Relaxed structures: SrAu2AgAl2

Films of SrAu2AgAl2 were cut with (10-10) or (11-20) faces. Each has the bulk's composition, and bare surfaces. The in-plane lattice was held at the bulk's, and all atoms relaxed.

SrAu2AgAl2 (P-3m1), relaxed in PBEsol (VASP):
{"group": "P-3m1", "cell": {"a": 4.409, "c": 7.366}, "sites": [["Ag", "1b", 0, 0, 0.5], ["Al", "2d", "1/3", "2/3", 0.6645], ["Au", "2d", "1/3", "2/3", 0.2943], ["Sr", "1a", 0, 0, 0]]}

The (10-10) surface of SrAu2AgAl2 (P-3m1), 11.5 Å film, relaxed in r2SCAN (VASP):
18
Lattice="4.4173 0 0 0 7.5246 0 0 0 23.1829" pbc="T T F"
Al 0 4.853 6.479
Au 0 2.273 6.66
Ag 2.209 3.911 7.592
Sr 2.209 0.041 7.679
Au 0 5.334 9.018
Al 0 2.561 9.108
Al 2.209 4.988 10.247
Au 2.209 2.218 10.359
Sr 0 0 11.591
Ag 0 3.762 11.591
Au 2.209 5.306 12.824
Al 2.209 2.537 12.936
Al 0 4.964 14.075
Au 0 2.191 14.165
Sr 2.209 7.483 15.504
Ag 2.209 3.613 15.591
Au 0 5.252 16.523
Al 0 2.672 16.704

The (10-10) surface of SrAu2AgAl2 (P-3m1), 11.5 Å film, relaxed in PBEsol (VASP):
18
Lattice="4.409 0 0 0 7.3658 0 0 0 23.1829" pbc="T T F"
Al 0 4.746 6.495
Au 0 2.189 6.648
Ag 2.204 3.781 7.633
Sr 2.204 0.03 7.688
Au 0 5.237 9.029
Al 0 2.492 9.102
Al 2.204 4.897 10.266
Au 2.204 2.156 10.352
Sr 0 0 11.591
Ag 0 3.683 11.591
Au 2.204 5.21 12.831
Al 2.204 2.469 12.917
Al 0 4.873 14.081
Au 0 2.129 14.154
Ag 2.204 3.585 15.55
Sr 2.204 7.336 15.495
Au 0 5.177 16.535
Al 0 2.62 16.688

The (11-20) surface of SrAu2AgAl2 (P-3m1), 8.8 Å film, relaxed in r2SCAN (VASP):
24
Lattice="7.5246 0 0 0 7.6509 0 0 0 19.614" pbc="T T F"
Ag 3.762 3.825 6.442
Al 2.759 1.224 6.492
Au 5.304 1.293 6.549
Sr 0 3.825 6.511
Au 2.22 6.358 6.549
Al 4.765 6.427 6.492
Sr 0 0 8.624
Au 2.201 2.509 8.664
Al 4.993 2.572 8.691
Al 2.531 5.079 8.691
Au 5.324 5.141 8.664
Ag 3.762 0 8.844
Ag 3.762 3.825 10.77
Al 2.531 1.254 10.923
Al 4.993 6.397 10.923
Au 5.324 1.316 10.95
Sr 0 3.825 10.99
Au 2.201 6.335 10.95
Sr 0 0 13.103
Au 2.22 2.532 13.065
Al 4.765 2.602 13.122
Al 2.759 5.049 13.122
Au 5.304 5.118 13.065
Ag 3.762 0 13.172

The (11-20) surface of SrAu2AgAl2 (P-3m1), 8.8 Å film, relaxed in PBEsol (VASP):
24
Lattice="7.3658 0 0 0 7.6365 0 0 0 19.614" pbc="T T F"
Al 2.65 1.237 6.476
Au 5.188 1.293 6.531
Sr 0 3.818 6.514
Ag 3.683 3.818 6.456
Au 2.178 6.344 6.531
Al 4.716 6.4 6.476
Sr 0 0 8.62
Au 2.14 2.511 8.673
Al 4.899 2.56 8.691
Al 2.466 5.076 8.691
Au 5.225 5.125 8.673
Ag 3.683 0 8.822
Ag 3.683 3.818 10.792
Al 2.466 1.258 10.923
Au 5.225 1.307 10.941
Au 2.14 6.329 10.941
Al 4.899 6.379 10.923
Sr 0 3.818 10.994
Sr 0 0 13.1
Au 2.178 2.525 13.083
Al 4.716 2.582 13.138
Al 2.65 5.055 13.138
Au 5.188 5.111 13.083
Ag 3.683 0 13.158
